Lu2Hf2Ni3As8 (P-4m2)

The starting structure is that of Hf4Ni3As8 (P-4m2), with the Hf on one of its sites replaced by Lu.

VASP relaxed the atoms and the lattice in PBE, with PBE PAW potentials (Ni_pv, As, Lu_3, Hf_pv), a 520 eV cutoff, Gaussian smearing of 0.1 eV and 7×7×2 k-points along the computed cell's own vectors. The spins are collinear and spin–orbit coupling is left out, so no moment has an orbital part. An atom's moment is the part within a sphere round it, so the atoms' moments needn't add up to the cell's.

Computing times, on virtual CPUs of a shared Intel Xeon server
Method | k-points | Work | Runs | Total CPU time
PBE (VASP) | 7×7×2 | 1 cell of 15 atoms, relaxed | 5 | 2 h
A total includes any relaxation, mostly from another method's geometry, and further runs for band edges, spin states, other properties or references, whose cells and meshes can differ.

The PBE formation energy is against the pure elements, each relaxed by the same method, and has no fitted corrections. In a test on known compounds, such values lay typically 0.05 eV per atom from measured enthalpies, and over 0.18 in one case of ten. It doesn't show whether the crystal is stable against other compounds.

The crystal is tetragonal, P-4m2 (No. 115), with a = 3.881 Å, c = 17.674 Å. These and the sites are of the conventional cell, and the computed one has 15 atoms.

Element | Site | Position | Spin moment in PBE (μB)
Ni | 1d | 0, 0, 1/2 | 0.00
Ni | 1b | 1/2, 1/2, 0 | 0.00
Ni | 1c | 1/2, 1/2, 1/2 | 0.00
As | 2g | 0, 1/2, 0.0698 | 0.00
As | 2g | 1/2, 0, 0.4210 | 0.00
As | 2e | 0, 0, 0.2381 | 0.00
As | 2f | 1/2, 1/2, 0.2372 | 0.00
Lu | 2g | 0, 1/2, 0.3659 | 0.00
Hf | 2g | 1/2, 0, 0.1183 | 0.00

Property | Method and value
Net spin moment of the 15-atom cell | PBE gives 0.00 μB
Formation energy | PBE gives −0.761 eV/atom
Volume | PBE gives 17.74 Å³ per atom

In PBE the state given has no atom with a moment of 0.1 μB or more, and no gap or one of under 0.1 eV. Its spins started with sizes of 1.5 μB on Ni. The crystal was first relaxed from a start with parallel spins, and two other patterns of signs were then tried at that geometry. Both ended with much the same moments as the first. An order that wasn't tried may lie lower. The relaxation kept the symmetry of the atoms and their starting spins. Any distortions of under 0.02 Å were then averaged out.